Relaxed structures: ZrO2

Films of ZrO2 with (010) faces were cut to different thicknesses. Each has the bulk's composition, and bare surfaces. The in-plane lattice was held at the bulk's, and all atoms relaxed.

The (010) surface of ZrO2 (P21/c), 5.2 Å film, relaxed in PBE (VASP):
12
Lattice="5.3799 0 0 -0.8709 5.1181 0 0 0 17.7878" pbc="T T F"
Zr 3.731 3.703 6.814
O 0.126 4.534 6.823
O 2.292 2.379 7.525
O 4.793 2.313 7.73
O 2.835 4.851 8.095
Zr 0.98 3.607 8.507
Zr 3.529 1.511 9.281
O 1.674 0.267 9.693
O -0.284 2.805 10.058
O 2.217 2.739 10.263
O 4.383 0.584 10.965
Zr 0.778 1.415 10.974

The (010) surface of ZrO2 (P21/c), 7.9 Å film, relaxed in PBE (VASP):
18
Lattice="5.3799 0 0 -0.8709 5.1181 0 0 0 20.4101" pbc="T T F"
Zr 3.701 3.659 6.782
O 0.067 4.544 6.84
O 2.258 2.396 7.541
O 4.795 2.335 7.78
O 2.75 4.884 7.938
Zr 0.936 3.675 8.547
Zr 3.5 1.457 9.203
O 1.709 0.345 9.682
O -0.407 2.857 10.198
O 2.283 2.857 10.212
O 4.399 0.345 10.728
Zr 0.81 1.457 11.208
Zr 3.625 3.675 11.863
O 0.06 4.884 12.472
O 2.105 2.335 12.63
O 4.948 2.396 12.869
Zr 1.011 3.659 13.628
O 2.757 4.544 13.57

The (010) surface of ZrO2 (P21/c), 10.5 Å film, relaxed in PBE (VASP):
24
Lattice="5.3799 0 0 -0.8709 5.1181 0 0 0 23.0324" pbc="T T F"
Zr 3.723 3.678 6.775
O 0.079 4.572 6.863
O 2.282 2.416 7.559
O 4.822 2.344 7.753
O 2.763 4.897 7.924
Zr 0.951 3.681 8.56
Zr 3.538 1.473 9.183
O 1.761 0.349 9.692
O -0.36 2.837 10.187
O 2.312 2.843 10.259
O 4.468 0.34 10.642
Zr 0.869 1.406 11.256
Zr 3.641 3.712 11.776
O 0.041 4.778 12.39
O 2.197 2.275 12.774
O 4.869 2.281 12.845
O 2.748 4.769 13.34
Zr 0.971 3.645 13.849
Zr 3.558 1.437 14.473
O 1.746 0.221 15.108
O -0.313 2.774 15.28
O 2.227 2.702 15.474
O 4.43 0.546 16.169
Zr 0.786 1.44 16.257
